Crystal record: PdFe4Pt2 (Cm)

PdFe4Pt2 was modelled from PdNi6 (C2/m; itself made from Ni by substitution) by replacing Ni by Pt, then replacing 66.7% of the Pt by Fe in an ordered pattern.

Method
We optimised the atoms and lattice with plane-wave PBEsol in VASP, keeping the symmetry. We then ran r2SCAN (VASP) and SCAN+rVV10 (VASP) on the result.

Computing times, on virtual CPUs of a shared Intel Xeon server
Method | k-points | One run
PBEsol (VASP) | 13×13×4 | not given
r2SCAN (VASP) | 13×13×4 | not given
SCAN+rVV10 (VASP) | 13×13×4 | not given
PBEsol+DMFT (w2dynamics) | 14×14×4 | 16 min on 16 CPUs
One run is the wall time to compute the 7-atom cell from scratch, at fixed geometry with those k-points, plus any analysis of its bands, orbitals and charges, which differs between methods. DMFT's k-points and times are for primitive cells, which can have fewer atoms, and one run covers its bands and all the iterations of its loop.

SCAN+rVV10 is the meta-GGA SCAN with nonlocal correlation for dispersion forces. The density of states is a broadened average over interpolated bands, and can be 20% or more from the value at the Fermi level itself. Bulk PdFe4Pt2 was computed with parallel spins. At its relaxed geometry under PBEsol, one antiparallel start ends about 80 meV per magnetic atom higher, and no other order was tried.

Structure
The crystal is monoclinic (Cm). Its primitive cell in JSON:
{"lattice_angstrom": [[4.4502, -1.3417, 0.1314], [4.4502, 1.3417, 0.1314], [-0.5727, 0.0, 7.6535]], "species": ["Fe", "Fe", "Fe", "Fe", "Pt", "Pt", "Pd"], "fractional": [[0.5758, 0.5758, 0.2947], [0.143, 0.143, 0.5646], [0.2729, 0.2729, 0.1435], [0.4378, 0.4378, 0.7128], [0.7165, 0.7165, 0.8455], [0.8592, 0.8592, 0.4253], [0.9948, 0.9948, 0.0137]]}

Properties
Property | PBEsol | r2SCAN | SCAN+rVV10
Formation energy (eV/atom) | −0.083 | n/a | n/a
Spin moment per atom (μB) | 1.74 | 1.86 | 1.86
Volume per atom (Å³) | 13.09 | n/a | n/a
Density of states within 0.4 eV of E_F (states/eV per atom) | 0.92 | 0.64 | 0.66

It has no band gap in PBEsol, and the states at the Fermi level are mainly Fe d. The machine-learned potential SevenNet-0 has no result, as it relaxes the crystal to another structure. The force field EAM has no result, as it relaxes the crystal to another structure. Dynamical mean-field theory (PBEsol+DMFT in w2dynamics; U = 6.6 eV and J = 0.82 eV on Fe d; U = 5.1 eV and J = 0.7 eV on Pd d) describes the paramagnet at 600 K. Such results depend on U and J. The paramagnet is a bad metal, in which d electrons of Fe scatter too strongly to form quasiparticles, so it has no mass enhancement. It has unscreened d moments of up to 2.5 μB.